Orthorhombic In3TiAl2Sb6 from first principles

This crystal was built from In3GaAl2Sb6 (Pmm2; itself made from AlSb by substitution) by replacing Ga by Ti.

PBEsol: plane-wave DFT (our DFT code), gave the structure
SevenNet-0: machine-learned potential, relaxed for itself
HSE06: hybrid DFT (our DFT code), relaxed for itself
N12: plane-wave DFT (VASP), relaxed for itself

Computing times, on virtual CPUs of a shared Intel Xeon server
Method | k-points | One run
PBEsol (our DFT code) | 7×2×5 | 4.2 min on 1 CPU
N12 (VASP) | 7×2×5 | not given
r2SCAN (our DFT code) | 7×2×5 | 3 min on 2 CPUs
HSE06 (our DFT code) | 7×2×5 | 2 min on 12 CPUs
HISS (our DFT code) | 7×2×5 | 2.5 min on 8 CPUs
SevenNet-0 | n/a | under 1 s on 1 CPU
One run is the wall time to compute the 12-atom cell from scratch, at fixed geometry with those k-points, plus any analysis of its bands, orbitals and charges, which differs between methods.

N12 is a nonseparable gradient functional of the Minnesota family, fitted to molecules and solids. The density of states is a broadened average over interpolated bands, and can be 20% or more from the value at the Fermi level itself. Bulk In3TiAl2Sb6 was computed with parallel spins. At its relaxed geometry under PBEsol, the lower of two antiparallel starts ends within 15 meV per magnetic atom, so the true order is left open.

Property | PBEsol | SevenNet-0 | HSE06 | N12
Formation energy (eV/atom) | −0.005 | −0.079 | −0.195 | 0.060
Spin moment per atom (μB) | 0.08 | n/a | 0.08 | 0.08
Volume per atom (Å³) | 32.04 | 33.49 | 32.65 | 31.94
Bulk modulus (GPa) | n/a | 43 | n/a | n/a
Density of states within 0.4 eV of E_F (states/eV per atom) | 0.33 | n/a | n/a | 0.33
Highest phonon at Γ (cm⁻¹) | 297 | 276 | n/a | n/a

It has no band gap in PBEsol, and the states at the Fermi level are mainly Ti d.

At 0 K, PBEsol finds no imaginary vibration at the zone centre, though r2SCAN in our DFT code finds almost no stiffness against one strain.

Orthorhombic, Pmm2 (No. 25), with a = 4.477 Å, b = 13.587 Å, c = 6.320 Å
Al 2h (1/2, 0.1639, 0.503)
Ti 1d (1/2, 1/2, 0.500)
In 2g (0, 0.3305, 0.000), 1a (0, 0, 0.003)
Sb 2h (1/2, 0.3311, 0.727), 2g (0, 0.1654, 0.270), 1c (1/2, 0, 0.737), 1b (0, 1/2, 0.261)